Relaxed structures: Ni3GeSi2

Films of Ni3GeSi2 were cut with (001) or (100) faces. Each has the bulk's composition, and bare surfaces. Indices refer to the conventional cell of the ordered crystal (P21/m). On the tetragonal axes of the simpler crystal in which Si and Ge aren't told apart, (001) is of the type {101} and (100) is of the type {102}. The in-plane lattice was held at the bulk's, and all atoms relaxed.

The (001) surface of Ni3GeSi2 (P21/m), 7.9 Å film, relaxed in r2SCAN:
12
Lattice="5.7005 0 0 0 3.1571 0 0 0 20.2951" pbc="T T F"
Ni 1.212 0.789 6.859
Si 2.679 2.368 7.339
Ge 4.745 0.789 7.582
Ni 0.729 2.368 8.777
Ni 2.811 0.789 9.158
Si 4.367 2.368 9.848
Si 0.722 0.789 10.447
Ni 2.277 2.368 11.137
Ni 4.359 0.789 11.518
Ge 0.343 2.368 12.713
Si 2.41 0.789 12.956
Ni 3.876 2.368 13.436

The (001) surface of Ni3GeSi2 (P21/m), 7.9 Å film, relaxed in PBEsol:
12
Lattice="5.7035 0 0 0 3.1444 0 0 0 20.2951" pbc="T T F"
Ni 1.225 0.786 6.858
Si 2.694 2.358 7.34
Ge 4.766 0.786 7.582
Ni 0.73 2.358 8.77
Ni 2.809 0.786 9.158
Si 4.367 2.358 9.851
Si 0.724 0.786 10.444
Ni 2.282 2.358 11.137
Ni 4.361 0.786 11.526
Ge 0.325 2.358 12.713
Si 2.397 0.786 12.955
Ni 3.866 2.358 13.437

The (001) surface of Ni3GeSi2 (P21/m), 7.9 Å film, relaxed in r2SCAN+rVV10:
12
Lattice="5.6885 0 0 0 3.1454 0 0 0 20.2951" pbc="T T F"
Ni 1.207 0.786 6.856
Si 2.676 2.359 7.335
Ge 4.738 0.786 7.588
Ni 0.728 2.359 8.775
Ni 2.802 0.786 9.158
Si 4.357 2.359 9.849
Si 0.72 0.786 10.446
Ni 2.275 2.359 11.138
Ni 4.349 0.786 11.52
Ge 0.34 2.359 12.707
Si 2.402 0.786 12.96
Ni 3.871 2.359 13.439

The (100) surface of Ni3GeSi2 (P21/m), 11.4 Å film, relaxed in r2SCAN:
24
Lattice="3.1571 0 0 0 7.94 0 0 0 22.8015" pbc="T T F"
Ge 2.368 2.465 6.317
Si 0.789 0.229 6.764
Ni 2.368 6.534 6.802
Ni 0.789 4.338 6.923
Ni 2.368 0.947 8.393
Si 2.368 4.977 8.425
Si 0.789 2.704 8.561
Ni 0.789 6.779 8.758
Ni 2.368 3.457 10.186
Si 2.368 7.523 10.338
Ni 0.789 1.304 10.487
Ge 0.789 5.307 10.623
Ge 2.368 2.191 12.178
Ni 2.368 6.194 12.315
Si 0.789 7.916 12.463
Ni 0.789 4.042 12.615
Ni 2.368 0.72 14.044
Si 2.368 4.794 14.241
Si 0.789 2.521 14.376
Ni 0.789 6.551 14.409
Ni 2.368 3.16 15.878
Ni 0.789 0.964 16
Si 2.368 7.27 16.038
Ge 0.789 5.033 16.485

The (100) surface of Ni3GeSi2 (P21/m), 11.4 Å film, relaxed in PBEsol:
24
Lattice="3.1444 0 0 0 7.9207 0 0 0 22.8015" pbc="T T F"
Ge 2.358 2.494 6.309
Si 0.786 0.248 6.758
Ni 2.358 6.528 6.797
Ni 0.786 4.355 6.916
Ni 2.358 0.959 8.393
Si 2.358 4.98 8.429
Si 0.786 2.715 8.562
Ni 0.786 6.777 8.755
Ni 2.358 3.454 10.194
Si 2.358 7.513 10.335
Ni 0.786 1.313 10.487
Ge 0.786 5.296 10.625
Ge 2.358 2.184 12.177
Ni 2.358 6.167 12.315
Si 0.786 7.888 12.466
Ni 0.786 4.026 12.608
Ni 2.358 0.703 14.046
Si 2.358 4.765 14.239
Si 0.786 2.5 14.372
Ni 0.786 6.521 14.409
Ni 2.358 3.125 15.885
Ni 0.786 0.952 16.005
Si 2.358 7.232 16.044
Ge 0.786 4.986 16.493

The (100) surface of Ni3GeSi2 (P21/m), 11.4 Å film, relaxed in r2SCAN+rVV10:
24
Lattice="3.1454 0 0 0 7.9222 0 0 0 22.8015" pbc="T T F"
Ge 2.359 2.464 6.324
Si 0.786 0.229 6.763
Ni 2.359 6.514 6.804
Ni 0.786 4.333 6.926
Ni 2.359 0.944 8.397
Si 2.359 4.966 8.434
Si 0.786 2.702 8.567
Ni 0.786 6.766 8.76
Ni 2.359 3.452 10.196
Si 2.359 7.507 10.34
Ni 0.786 1.306 10.488
Ge 0.786 5.298 10.625
Ge 2.359 2.183 12.177
Ni 2.359 6.175 12.314
Si 0.786 7.896 12.462
Ni 0.786 4.029 12.605
Ni 2.359 0.715 14.042
Si 2.359 4.779 14.235
Si 0.786 2.515 14.368
Ni 0.786 6.537 14.404
Ni 2.359 3.148 15.875
Ni 0.786 0.967 15.997
Si 2.359 7.253 16.038
Ge 0.786 5.018 16.477
